Relaxed structures: TiMo2TaS8

One point defect at a time was put into TiMo2TaS8: Mo vacancy; S-on-Mo antisite; Ta-on-Mo antisite. The perfect cell has 36 atoms. Its lattice was held, and the atoms relaxed.

A neutral Mo vacancy in TiMo2TaS8 (P-6m2), 36-atom cell, relaxed in rVV10:
35
Lattice="-4.9334 2.8483 0 0 -5.6966 0 0 0 24.5849" pbc="T T T"
Ta -1.635 -4.752 0.017
Ta -3.279 -1.904 0.017
Ta -4.924 0.946 0.017
S -3.279 -3.802 1.617
S -4.924 -0.954 1.622
S -1.635 -0.954 1.615
S -3.186 -1.861 4.654
S -0.076 -1.809 4.656
S -1.677 0.858 4.653
Mo -3.29 -3.785 5.821
Mo -1.647 -0.936 6.501
S -3.257 -1.991 7.672
S -4.861 1.045 7.67
S -1.753 0.986 7.671
S -0.002 -3.776 10.728
S -1.633 -0.97 10.734
S -3.32 1.886 10.738
Ti -3.295 -1.903 12.215
Ti -1.649 0.943 12.176
Ti -0.007 -1.904 12.406
S -3.268 -3.793 13.799
S -0.009 -3.833 13.796
S -1.673 -0.939 13.802
S -3.291 -1.901 16.854
S -0.002 -1.901 16.854
S -1.646 0.947 16.854
Mo -0.002 -3.8 18.406
Mo -1.646 -0.952 18.406
Mo -3.291 1.897 18.406
S -3.29 -1.901 19.958
S -0.002 -1.901 19.958
S -1.646 0.947 19.958
S -3.279 -3.802 23
S -4.924 -0.954 23.003
S -1.635 -0.954 22.999

A neutral S-on-Mo antisite in TiMo2TaS8 (P-6m2), 36-atom cell, relaxed in rVV10:
36
Lattice="-4.9334 2.8483 0 0 -5.6966 0 0 0 24.5849" pbc="T T T"
Ta -3.316 -1.907 0.04
Ta -0.027 -1.906 0.04
Ta -1.67 0.942 0.037
S -0.029 -3.807 1.64
S -1.673 -0.957 1.64
S -3.317 1.889 1.64
S -3.315 -2.052 4.618
S -0.158 -1.823 4.619
S -1.813 0.867 4.602
Mo -1.767 -0.935 6.181
S -4.359 -0.602 6.182
Mo -3.349 1.809 6.18
S -3.314 -2.052 7.742
S -0.157 -1.825 7.741
S -1.81 0.868 7.756
S -3.25 -3.764 10.739
S -4.911 -0.953 10.739
S -1.643 -0.922 10.741
Ti -4.909 0.968 12.156
Ti -1.619 -4.727 12.315
Ti -3.266 -1.879 12.35
S -3.278 -3.792 13.803
S -4.912 -0.91 13.806
S -1.6 -0.936 13.802
S -1.648 -4.74 16.868
S -3.292 -1.892 16.868
S -0.003 -1.892 16.869
Mo -3.292 -3.791 18.421
Mo -0.003 -3.791 18.421
Mo -1.648 -0.943 18.421
S -1.648 -4.74 19.973
S -3.293 -1.892 19.973
S -0.004 -1.892 19.973
S -0.025 -3.805 23.023
S -1.671 -0.956 23.024
S -3.315 1.891 23.024

A neutral Ta-on-Mo antisite in TiMo2TaS8 (P-6m2), 36-atom cell, relaxed in rVV10:
{"group": "P31m", "cell": {"a": 5.697, "c": 24.585}, "sites": [["Mo", "1a", 0, 0, 0.7486], ["Mo", "2b", "1/3", "2/3", 0.2516], ["Mo", "2b", "1/3", "2/3", 0.7486], ["S", "1a", 0, 0, 0.0651], ["S", "1a", 0, 0, 0.4376], ["S", "1a", 0, 0, 0.5622], ["S", "1a", 0, 0, 0.9348], ["S", "2b", "1/3", "2/3", 0.0651], ["S", "2b", "1/3", "2/3", 0.4376], ["S", "2b", "1/3", "2/3", 0.5621], ["S", "2b", "1/3", "2/3", 0.9348], ["S", "3c", 0, 0.6614, 0.1881], ["S", "3c", 0, 0.6615, 0.315], ["S", "3c", 0, 0.6667, 0.8117], ["S", "3c", 0, 0.6667, 0.6855], ["Ta", "1a", 0, 0, 0.2516], ["Ta", "3c", 0, 0.6667, 0], ["Ti", "3c", 0, 0.6668, 0.4998]]}

A neutral Ta-on-Mo antisite in TiMo2TaS8 (P-6m2), 36-atom cell, relaxed in r2SCAN+rVV10:
{"group": "P31m", "cell": {"a": 5.627, "c": 24.613}, "sites": [["Mo", "1a", 0, 0, 0.749], ["Mo", "2b", "1/3", "2/3", 0.2512], ["Mo", "2b", "1/3", "2/3", 0.749], ["S", "1a", 0, 0, 0.0643], ["S", "1a", 0, 0, 0.4381], ["S", "1a", 0, 0, 0.5613], ["S", "1a", 0, 0, 0.9361], ["S", "2b", "1/3", "2/3", 0.0643], ["S", "2b", "1/3", "2/3", 0.4381], ["S", "2b", "1/3", "2/3", 0.5612], ["S", "2b", "1/3", "2/3", 0.9361], ["S", "3c", 0, 0.6612, 0.1887], ["S", "3c", 0, 0.6613, 0.3136], ["S", "3c", 0, 0.6667, 0.8112], ["S", "3c", 0, 0.6667, 0.6868], ["Ta", "1a", 0, 0, 0.2512], ["Ta", "3c", 0, 0.6667, 0.0002], ["Ti", "3c", 0, 0.6668, 0.4996]]}
